Relaxed structures: NaAcSbH

A uniaxial stress strained NaAcSbH along [0001]. Positive strain is tensile. Indices refer to the conventional cell of the ordered crystal (P-6m2). The atoms and the rest of the lattice relaxed, so that the only stress is the imposed one.

NaAcSbH (P-6m2), relaxed in rVV10 (VASP):
{"group": "P-6m2", "cell": {"a": 4.887, "c": 4.666}, "sites": [["Ac", "1c", "1/3", "2/3", 0], ["H", "1a", 0, 0, 0], ["Na", "1b", 0, 0, 0.5], ["Sb", "1f", "2/3", "1/3", 0.5]]}

NaAcSbH (P-6m2), -1% uniaxial strain along [0001], relaxed in HSE06 (our DFT code):
{"group": "P-6m2", "cell": {"a": 4.85, "c": 4.581}, "sites": [["Ac", "1c", "1/3", "2/3", 0], ["H", "1a", 0, 0, 0], ["Na", "1b", 0, 0, 0.5], ["Sb", "1f", "2/3", "1/3", 0.5]]}

NaAcSbH (P-6m2), -1% uniaxial strain along [0001], relaxed in PBEsol (our DFT code):
{"group": "P-6m2", "cell": {"a": 4.816, "c": 4.515}, "sites": [["Ac", "1c", "1/3", "2/3", 0], ["H", "1a", 0, 0, 0], ["Na", "1b", 0, 0, 0.5], ["Sb", "1f", "2/3", "1/3", 0.5]]}

NaAcSbH (P-6m2), -1% uniaxial strain along [0001], relaxed in r2SCAN (our DFT code):
{"group": "P-6m2", "cell": {"a": 4.863, "c": 4.603}, "sites": [["Ac", "1c", "1/3", "2/3", 0], ["H", "1a", 0, 0, 0], ["Na", "1b", 0, 0, 0.5], ["Sb", "1f", "2/3", "1/3", 0.5]]}

NaAcSbH (P-6m2), -1% uniaxial strain along [0001], relaxed in rVV10 (VASP):
{"group": "P-6m2", "cell": {"a": 4.894, "c": 4.62}, "sites": [["Ac", "1c", "1/3", "2/3", 0], ["H", "1a", 0, 0, 0], ["Na", "1b", 0, 0, 0.5], ["Sb", "1f", "2/3", "1/3", 0.5]]}

NaAcSbH (P-6m2), +1% uniaxial strain along [0001], relaxed in HSE06 (our DFT code):
{"group": "P-6m2", "cell": {"a": 4.838, "c": 4.674}, "sites": [["Ac", "1c", "1/3", "2/3", 0], ["H", "1a", 0, 0, 0], ["Na", "1b", 0, 0, 0.5], ["Sb", "1f", "2/3", "1/3", 0.5]]}

NaAcSbH (P-6m2), +1% uniaxial strain along [0001], relaxed in PBEsol (our DFT code):
{"group": "P-6m2", "cell": {"a": 4.802, "c": 4.606}, "sites": [["Ac", "1c", "1/3", "2/3", 0], ["H", "1a", 0, 0, 0], ["Na", "1b", 0, 0, 0.5], ["Sb", "1f", "2/3", "1/3", 0.5]]}

NaAcSbH (P-6m2), +1% uniaxial strain along [0001], relaxed in r2SCAN (our DFT code):
{"group": "P-6m2", "cell": {"a": 4.85, "c": 4.696}, "sites": [["Ac", "1c", "1/3", "2/3", 0], ["H", "1a", 0, 0, 0], ["Na", "1b", 0, 0, 0.5], ["Sb", "1f", "2/3", "1/3", 0.5]]}

NaAcSbH (P-6m2), +1% uniaxial strain along [0001], relaxed in rVV10 (VASP):
{"group": "P-6m2", "cell": {"a": 4.88, "c": 4.713}, "sites": [["Ac", "1c", "1/3", "2/3", 0], ["H", "1a", 0, 0, 0], ["Na", "1b", 0, 0, 0.5], ["Sb", "1f", "2/3", "1/3", 0.5]]}

NaAcSbH (P-6m2), +2% uniaxial strain along [0001], relaxed in HSE06 (our DFT code):
{"group": "P-6m2", "cell": {"a": 4.832, "c": 4.72}, "sites": [["Ac", "1c", "1/3", "2/3", 0], ["H", "1a", 0, 0, 0], ["Na", "1b", 0, 0, 0.5], ["Sb", "1f", "2/3", "1/3", 0.5]]}

NaAcSbH (P-6m2), +2% uniaxial strain along [0001], relaxed in PBEsol (our DFT code):
{"group": "P-6m2", "cell": {"a": 4.796, "c": 4.652}, "sites": [["Ac", "1c", "1/3", "2/3", 0], ["H", "1a", 0, 0, 0], ["Na", "1b", 0, 0, 0.5], ["Sb", "1f", "2/3", "1/3", 0.5]]}

NaAcSbH (P-6m2), +2% uniaxial strain along [0001], relaxed in r2SCAN (our DFT code):
{"group": "P-6m2", "cell": {"a": 4.844, "c": 4.742}, "sites": [["Ac", "1c", "1/3", "2/3", 0], ["H", "1a", 0, 0, 0], ["Na", "1b", 0, 0, 0.5], ["Sb", "1f", "2/3", "1/3", 0.5]]}

NaAcSbH (P-6m2), +2% uniaxial strain along [0001], relaxed in rVV10 (VASP):
{"group": "P-6m2", "cell": {"a": 4.873, "c": 4.76}, "sites": [["Ac", "1c", "1/3", "2/3", 0], ["H", "1a", 0, 0, 0], ["Na", "1b", 0, 0, 0.5], ["Sb", "1f", "2/3", "1/3", 0.5]]}

NaAcSbH (P-6m2), +2% uniaxial strain along [0001], other dimensions held, relaxed in HSE06 (our DFT code):
{"group": "P-6m2", "cell": {"a": 4.844, "c": 4.72}, "sites": [["Ac", "1c", "1/3", "2/3", 0], ["H", "1a", 0, 0, 0], ["Na", "1b", 0, 0, 0.5], ["Sb", "1f", "2/3", "1/3", 0.5]]}

NaAcSbH (P-6m2), +2% uniaxial strain along [0001], other dimensions held, relaxed in PBEsol (our DFT code):
{"group": "P-6m2", "cell": {"a": 4.809, "c": 4.652}, "sites": [["Ac", "1c", "1/3", "2/3", 0], ["H", "1a", 0, 0, 0], ["Na", "1b", 0, 0, 0.5], ["Sb", "1f", "2/3", "1/3", 0.5]]}

NaAcSbH (P-6m2), +2% uniaxial strain along [0001], other dimensions held, relaxed in r2SCAN (our DFT code):
{"group": "P-6m2", "cell": {"a": 4.857, "c": 4.742}, "sites": [["Ac", "1c", "1/3", "2/3", 0], ["H", "1a", 0, 0, 0], ["Na", "1b", 0, 0, 0.5], ["Sb", "1f", "2/3", "1/3", 0.5]]}

NaAcSbH (P-6m2), +2% uniaxial strain along [0001], other dimensions held, relaxed in rVV10 (VASP):
{"group": "P-6m2", "cell": {"a": 4.887, "c": 4.76}, "sites": [["Ac", "1c", "1/3", "2/3", 0], ["H", "1a", 0, 0, 0], ["Na", "1b", 0, 0, 0.5], ["Sb", "1f", "2/3", "1/3", 0.5]]}
